Relaxed structures: Ru2Si

In Ru2Si, one Ru atom in 16 (site 2 of 2) was replaced by Mn, Fe or Co. All runs used one cell of 24 atoms, in which the atoms and the lattice relaxed.

Ru2Si (Pnma), relaxed in PBEsol:
{"group": "Pnma", "cell": {"a": 5.232, "b": 3.991, "c": 7.389}, "sites": [["Ru", "4c", 0.0161, 0.75, 0.2136], ["Ru", "4c", 0.1679, 0.75, 0.5643], ["Si", "4c", 0.1981, 0.75, 0.9011]]}

Mn substituting for Ru (site 2 of 2) in Ru2Si (Pnma), 1 in 16, spin-polarized, relaxed in PBEsol:
24
Lattice="-5.2473 3.9722 0.0251 5.2473 3.9722 -0.0251 0.0359 3.9722 -7.3791" pbc="T T T"
Mn -1.73 8.937 -6.915
Ru 3.564 8.937 -6.904
Si 1.038 4.965 -6.628
Si 1.142 8.937 -6.647
Ru -0.075 7.007 -5.829
Ru -0.075 10.868 -5.829
Ru 2.56 6.935 -5.279
Ru -2.687 6.967 -5.254
Si -1.567 4.965 -4.407
Si -1.567 8.937 -4.411
Ru 0.882 4.965 -4.18
Ru 0.893 8.937 -4.155
Ru -0.851 2.981 -3.217
Ru -0.851 6.95 -3.217
Si 1.6 2.993 -2.962
Si 1.6 6.938 -2.962
Ru -2.519 4.965 -2.108
Ru 2.72 4.965 -2.117
Ru 0.101 0.993 -1.578
Ru 0.078 4.965 -1.522
Si -1.057 2.966 -0.754
Si -1.057 6.965 -0.754
Ru 1.768 2.942 -0.472
Ru -3.479 3.016 -0.447

Fe substituting for Ru (site 2 of 2) in Ru2Si (Pnma), 1 in 16, spin-polarized, relaxed in PBEsol:
24
Lattice="-5.2429 3.9669 0.011 5.2429 3.9669 -0.011 0.0157 3.9669 -7.358" pbc="T T T"
Fe -1.745 8.925 -6.906
Ru 3.522 8.925 -6.884
Si 1.084 4.959 -6.6
Si 1.092 8.925 -6.626
Ru -0.09 6.98 -5.804
Ru -0.09 10.871 -5.804
Ru 2.544 6.917 -5.269
Ru -2.699 6.967 -5.258
Si -1.541 8.925 -4.462
Si -1.596 4.959 -4.394
Ru 0.854 4.959 -4.157
Ru 0.903 8.925 -4.139
Ru -0.868 2.971 -3.204
Ru -0.868 6.946 -3.204
Si 1.591 2.983 -2.957
Si 1.591 6.934 -2.957
Ru -2.524 4.959 -2.083
Ru 2.714 4.959 -2.122
Ru 0.084 0.992 -1.554
Ru 0.08 4.959 -1.534
Si -1.063 2.996 -0.722
Si -1.063 6.921 -0.722
Ru -3.484 2.999 -0.462
Ru 1.759 2.951 -0.473

Fe substituting for Ru (site 2 of 2) in Ru2Si (Pnma), 1 in 16, spin-polarized, relaxed in r2SCAN (doubtful):
24
Lattice="-5.2897 3.9765 0.0423 5.2897 3.9765 -0.0423 0.0598 3.9765 -7.3938" pbc="T T T"
Fe -1.725 8.947 -6.921
Ru 3.642 8.947 -6.92
Si 1.239 8.947 -6.654
Si 1.044 4.971 -6.643
Ru -0.06 7.051 -5.863
Ru -0.06 10.844 -5.863
Ru 2.596 6.953 -5.285
Ru -2.694 6.965 -5.243
Si -1.56 4.971 -4.398
Si -1.575 8.947 -4.392
Ru 0.884 4.971 -4.21
Ru 0.907 8.947 -4.157
Ru -0.835 2.984 -3.219
Ru -0.835 6.957 -3.219
Si 1.608 3.007 -2.976
Si 1.608 6.934 -2.976
Ru -2.539 4.971 -2.121
Ru 2.744 4.971 -2.129
Ru 0.111 0.994 -1.586
Ru 0.075 4.971 -1.483
Si -1.081 2.95 -0.777
Si -1.081 6.991 -0.777
Ru 1.798 2.932 -0.477
Ru -3.492 3.033 -0.435

Co substituting for Ru (site 2 of 2) in Ru2Si (Pnma), 1 in 16, relaxed in PBEsol:
24
Lattice="-5.2505 3.9614 0.0021 5.2505 3.9614 -0.0021 0.0031 3.9614 -7.3462" pbc="T T T"
Co -1.762 8.913 -6.885
Ru 3.505 8.913 -6.877
Si 1.122 4.952 -6.588
Si 1.074 8.913 -6.612
Ru -0.099 6.963 -5.789
Ru -0.099 10.863 -5.789
Ru 2.535 6.91 -5.259
Ru -2.716 6.955 -5.257
Si -1.526 8.913 -4.495
Si -1.609 4.952 -4.393
Ru 0.835 4.952 -4.147
Ru 0.91 8.913 -4.124
Ru -0.881 2.962 -3.196
Ru -0.881 6.941 -3.196
Si 1.581 2.98 -2.95
Si 1.581 6.923 -2.95
Ru -2.535 4.952 -2.081
Ru 2.717 4.952 -2.127
Ru 0.074 0.99 -1.54
Ru 0.082 4.952 -1.544
Si -1.07 3.016 -0.702
Si -1.07 6.887 -0.702
Ru -3.49 2.987 -0.474
Ru 1.761 2.955 -0.476

Co substituting for Ru (site 2 of 2) in Ru2Si (Pnma), 1 in 16, relaxed in r2SCAN:
24
Lattice="-5.2883 3.9711 0.0057 5.2883 3.9711 -0.0057 0.0082 3.9711 -7.3451" pbc="T T T"
Co -1.779 8.935 -6.879
Ru 3.534 8.935 -6.868
Si 1.148 4.964 -6.589
Si 1.11 8.935 -6.616
Ru -0.09 6.992 -5.8
Ru -0.09 10.878 -5.8
Ru 2.562 6.921 -5.253
Ru -2.726 6.978 -5.247
Si -1.512 8.935 -4.491
Si -1.617 4.964 -4.381
Ru 0.827 4.964 -4.155
Ru 0.922 8.935 -4.126
Ru -0.879 2.969 -3.192
Ru -0.879 6.959 -3.192
Si 1.582 2.99 -2.956
Si 1.582 6.938 -2.956
Ru -2.558 4.964 -2.083
Ru 2.728 4.964 -2.14
Ru 0.066 0.993 -1.529
Ru 0.076 4.964 -1.53
Si -1.093 3.024 -0.699
Si -1.093 6.904 -0.699
Ru -3.506 2.998 -0.476
Ru 1.782 2.959 -0.482
